Orthorhombic Ba2MnGaO5 from first principles

The starting structure is that of Sr2MnGaO5 (Ima2), with Sr replaced by Ba.

Method
VASP relaxed the atoms and the lattice in PBE+U, with PBE PAW potentials (O, Mn_pv, Ga_d, Ba_sv_GW), a 520 eV cutoff, Gaussian smearing of 0.05 eV, U = 3.9 eV on Mn d and 4×4×4 k-points along the computed cell's own vectors. r2SCAN was run once at that geometry, with no U, from the same starting spins. The spins are collinear and spin–orbit coupling is left out, so no moment has an orbital part. An atom's moment is the part within a sphere round it, so the atoms' moments needn't add up to the cell's. In a test, such moments on V to Ni lay typically 0.2 to 0.4 μB from measured ordered moments. In a test, a search of spin orders like the one below ended with antiparallel spins for three in four known antiferromagnets, and with parallel ones for seven in eight ferromagnets.

Computing times, on virtual CPUs of a shared Intel Xeon server
Method | k-points | Work | Runs | Total CPU time
PBE+U (VASP) | 4×4×4 | 1 cell of 18 atoms, relaxed | 5 | 2.1 h
r2SCAN (VASP) | 4×4×4 | 1 cell of 18 atoms, fixed geometry | 1 | 49 min
A total includes any relaxation, mostly from another method's geometry, and further runs for band edges, spin states, other properties or references, whose cells and meshes can differ.

In a metal, r2SCAN tends to overstate moments. The PBE+U formation energy is against the pure elements, each relaxed by the same method but with no U on Mn. It includes the fitted corrections of Wang et al. (2021) that the Materials Project uses: −0.687 eV for each O and −1.668 eV for each Mn. In a test on known compounds, such values lay typically 0.05 eV per atom from measured enthalpies, and over 0.18 in one case of ten. It doesn't show whether the crystal is stable against other compounds.

Results
Net spin moment of the 18-atom cell: PBE+U gives 8.02 μB, r2SCAN gives 7.99 μB
Formation energy: PBE+U gives −2.597 eV/atom
Volume: PBE+U gives 15.41 Å³ per atom

In PBE+U the state given has parallel spins, and no gap or one of under 0.1 eV. Its spins started with sizes of 5 μB on Mn. The crystal was first relaxed from a start with parallel spins, and one other pattern of signs was then tried at that geometry. The first state is the one given. The other had antiparallel spins that cancel, and lay 44 meV per atom of Mn above it. An order that wasn't tried may lie lower. The relaxation kept the symmetry of the atoms and their starting spins. Any distortions of under 0.02 Å were then averaged out.

Structure
The crystal is orthorhombic (Ima2). Its 18-atom cell in extended XYZ format, in Å:
18
Lattice="0 0 5.6681 0 5.8019 0 -8.4343 2.9009 2.8341" pbc="T T T"
O -5.947 3.18 2.924
O -2.487 5.523 5.758
O -2.487 3.18 2.924
O -5.947 5.523 5.758
O -0.074 1.466 1.397
O -8.36 7.236 4.231
O -8.36 7.268 7.065
O -0.074 1.435 4.231
O -4.217 6.725 3.727
O -4.217 1.978 6.561
Mn 0 0 5.666
Mn 0 2.901 2.832
Ga -4.217 2.513 2.705
Ga -4.217 6.19 5.539
Ba -6.482 2.947 5.651
Ba -1.952 5.756 2.817
Ba -1.952 2.947 5.651
Ba -6.482 5.756 2.817

Spin moments in μB, in the same order of atoms:
PBE+U: 0.01 0.01 0.01 0.01 −0.08 −0.08 −0.08 −0.08 0.00 0.00 4.01 4.01 0.01 0.01 0.00 0.00 0.00 0.00
r2SCAN: 0.02 0.02 0.02 0.02 −0.01 −0.01 −0.01 −0.01 0.00 0.00 3.82 3.82 0.02 0.02 0.00 0.00 0.00 0.00